Relaxed structures: Zr2TiO6

In Zr2TiO6, every O atom was replaced by S or Se. Each began in the structure of Zr2TiO6, and the atoms and the lattice relaxed within its symmetry.

Zr2TiSe6 (P-3m1), unstable to distortion according to a learned potential, relaxed in PBE (GPAW):
{"group": "P-3m1", "cell": {"a": 4.96, "c": 9.149}, "sites": [["Se", "2c", 0, 0, 0.2782], ["Se", "2d", "1/3", "2/3", 0.3775], ["Se", "2d", "1/3", "2/3", 0.9704], ["Ti", "1a", 0, 0, 0], ["Zr", "2d", "1/3", "2/3", 0.6745]]}
